Relaxed structures: H4CdZnO4

One point defect at a time was put into H4CdZnO4: H vacancy (site 2 of 2); O vacancy (1-fold site); O vacancy (3-fold site). The perfect cell has 30 atoms. Its lattice was held, and the atoms relaxed.

H4CdZnO4 (P2/m), relaxed in rev-vdW-DF2 (VASP):
{"group": "P2/m", "cell": {"a": 4.584, "b": 3.367, "c": 5.896, "beta": 90.02}, "sites": [["Cd", "1a", 0, 0, 0], ["H", "2m", 0.443, 0, 0.6512], ["H", "2n", 0.451, 0.5, 0.1937], ["O", "2m", 0.2293, 0, 0.6503], ["O", "2n", 0.2376, 0.5, 0.1929], ["Zn", "1f", 0, 0.5, 0.5]]}

A neutral H vacancy (site 2 of 2) in H4CdZnO4 (P2/m), 30-atom cell, spin-polarized, relaxed in r2SCAN+D3(BJ) (VASP):
29
Lattice="4.5374 -3.3248 -0.0011 -0.0015 3.3248 5.839 -4.5374 -6.6495 0.0011" pbc="T T T"
Cd 0.144 -3.355 0.031
Cd -0.008 -6.689 0.081
Cd 0.017 0.011 0.07
O 1.147 -5.048 1.16
O 1.094 -1.66 1.238
H 2.096 -5.202 1.285
O -3.503 -4.939 1.264
H 1.98 -1.287 1.411
H -2.032 -5.917 1.658
H -1.951 -3.725 1.791
H 2.501 -3.226 1.937
O -1.27 -6.459 1.975
O -1.059 -3.384 1.999
O 3.447 -3.343 2.121
Zn -0.027 -5.022 2.936
Zn -0.065 -1.715 2.95
Zn 0.041 1.569 2.979
H 2 -0.054 3.449
H -2.601 -3.333 3.607
H 1.973 -3.388 3.736
O -3.553 -3.358 3.795
O 1.081 -0.046 3.78
O 1.011 -3.373 3.855
H 2.578 -1.686 4.705
O 3.546 -1.696 4.721
H -2.035 -5.049 4.769
O -1.07 -4.998 4.753
O -1.024 -1.708 4.773
H -1.987 -1.687 4.868

A neutral H vacancy (site 2 of 2) in H4CdZnO4 (P2/m), 30-atom cell, spin-polarized, relaxed in rev-vdW-DF2 (VASP):
29
Lattice="4.584 -3.3674 -0.0009 -0.0011 3.3674 5.8962 -4.584 -6.7348 0.0009" pbc="T T T"
Cd 0.155 -3.401 0.045
Cd -0.017 -6.783 0.101
Cd -4.541 -6.712 0.071
O 1.14 -5.098 1.191
H 2.099 -5.268 1.321
O -3.545 -5.013 1.251
O 1.098 -1.676 1.258
H 1.994 -1.298 1.435
H -2.092 -5.951 1.649
H -1.985 -3.776 1.772
O -1.325 -6.507 1.984
O -1.089 -3.423 2.005
H 2.536 -3.285 1.964
O 3.497 -3.393 2.141
Zn -0.062 -5.087 2.955
Zn -0.06 -1.724 2.992
Zn 0.096 1.565 2.999
H 2.03 -0.079 3.474
H -2.626 -3.361 3.63
O -3.59 -3.409 3.815
H 1.962 -3.427 3.775
O 1.11 -0.073 3.841
O 0.988 -3.411 3.887
H -2.049 -5.172 4.804
O -1.075 -5.079 4.797
O -1.025 -1.726 4.832
H 2.654 -1.691 4.752
O 3.634 -1.712 4.769
H -1.997 -1.683 4.948

A neutral O vacancy (1-fold site) in H4CdZnO4 (P2/m), 30-atom cell, relaxed in r2SCAN+D3(BJ) (VASP):
29
Lattice="4.5374 -3.3248 -0.0011 -0.0015 3.3248 5.839 -4.5374 -6.6495 0.0011" pbc="T T T"
Cd -0.177 -6.636 0.154
O -3.358 -5.03 1.153
O 1.058 -4.987 1.194
O 1.021 -1.631 1.204
H -2.528 -5.518 1.283
H 2.001 -5.2 1.26
H 1.954 -1.383 1.315
H -1.082 -7.034 1.809
H -1.975 -3.678 1.858
H 2.45 -3.269 1.946
O -1.068 -3.368 2.024
O 3.412 -3.319 2.044
Zn -0.042 -8.302 2.855
Zn -0.114 -1.594 2.949
Zn 0.129 -4.779 3.013
H 1.962 0.002 3.533
H -2.637 -3.232 3.624
O -3.602 -3.251 3.725
O 1.023 0.068 3.758
O 1.001 -3.199 3.941
H 1.965 -3.154 3.858
H -2.063 -4.996 4.607
O -1.098 -4.958 4.655
H 2.492 -1.581 4.731
O 3.455 -1.646 4.672
O -1.11 -1.63 4.762
H -2.064 -1.505 4.865
Cd 0.071 0.028 5.835
Cd 4.479 0.026 5.833

A neutral O vacancy (1-fold site) in H4CdZnO4 (P2/m), 30-atom cell, relaxed in rev-vdW-DF2 (VASP):
29
Lattice="4.584 -3.3674 -0.0009 -0.0011 3.3674 5.8962 -4.584 -6.7348 0.0009" pbc="T T T"
Cd 0.07 -3.33 0.009
Cd -0.183 -6.705 0.149
O -3.386 -5.102 1.182
O 1.065 -5.052 1.203
O 1.017 -1.642 1.214
H -2.576 -5.643 1.32
H 2.011 -5.304 1.279
H 1.97 -1.427 1.319
H -1.094 -7.141 1.795
H -1.989 -3.799 1.819
O -1.095 -3.435 2.033
H 2.485 -3.35 1.965
O 3.46 -3.361 2.066
Zn -0.048 -8.402 2.892
Zn 0.122 -4.828 3.042
Zn -0.088 -1.589 2.988
H -2.684 -3.262 3.597
H 1.988 0.036 3.619
O -3.655 -3.277 3.756
O 1.029 0.083 3.813
H 1.978 -3.184 3.893
O 1.001 -3.228 3.971
H -2.073 -5.01 4.674
O -1.095 -5.015 4.714
O 3.503 -1.653 4.728
O -1.1 -1.635 4.806
H 2.528 -1.59 4.794
H -2.069 -1.53 4.899
Cd 4.528 0.039 5.893

A neutral O vacancy (3-fold site) in H4CdZnO4 (P2/m), 30-atom cell, relaxed in r2SCAN+D3(BJ) (VASP):
29
Lattice="4.5374 -3.3248 -0.0011 -0.0015 3.3248 5.839 -4.5374 -6.6495 0.0011" pbc="T T T"
Cd -4.341 -6.472 0.113
Cd 0.016 -3.29 0.117
H -3.386 -4.951 0.706
O 1.177 -5.027 1.158
H 2.068 -1.748 1.218
O 1.108 -1.621 1.212
H 2.043 -5.421 1.376
H -1.996 -4.172 1.55
O -1.293 -3.626 1.947
H 2.649 -3.514 1.948
O -1.018 -6.768 2.025
H -1.984 -6.702 2.028
O 3.572 -3.29 2.15
Zn -0.03 -5.001 2.899
Zn 0.213 -1.488 3.051
Zn 4.336 -1.574 3.173
H -2.61 -3.32 3.288
O 1.031 -3.264 3.719
H 1.999 -3.277 3.668
O -3.471 -3.314 3.757
O 1.052 0.214 3.852
H 1.996 0.414 3.987
H -1.994 -4.552 4.608
O -1.131 -4.994 4.66
H -1.905 -1.745 4.68
O -0.943 -1.653 4.728
O 3.482 -1.5 4.985
H 2.53 -1.431 5.14
Cd 0.109 -3.389 5.836

A neutral O vacancy (3-fold site) in H4CdZnO4 (P2/m), 30-atom cell, relaxed in rev-vdW-DF2 (VASP):
29
Lattice="4.584 -3.3674 -0.0009 -0.0011 3.3674 5.8962 -4.584 -6.7348 0.0009" pbc="T T T"
Cd -4.378 -6.552 0.121
Cd 0.004 -3.323 0.134
H -3.413 -5.022 0.667
O 1.18 -5.102 1.167
H 2.079 -1.784 1.223
O 1.11 -1.641 1.23
H 2.05 -5.512 1.393
H -2.018 -4.281 1.529
O -1.334 -3.705 1.948
O -1.018 -6.868 2.037
H -1.996 -6.808 2.036
H 2.694 -3.566 1.977
O 3.625 -3.326 2.18
Zn -0.033 -5.06 2.925
Zn 0.236 -1.483 3.1
Zn 4.369 -1.581 3.224
H -2.649 -3.375 3.287
H 2.011 -3.314 3.709
O -3.508 -3.354 3.788
O 1.032 -3.296 3.75
O 1.054 0.233 3.916
H 2.008 0.445 4.052
H -2.005 -4.585 4.635
O -1.141 -5.051 4.697
H -1.909 -1.774 4.722
O -0.938 -1.666 4.783
O 3.53 -1.502 5.059
H 2.567 -1.426 5.225
Cd 0.107 -3.431 5.886
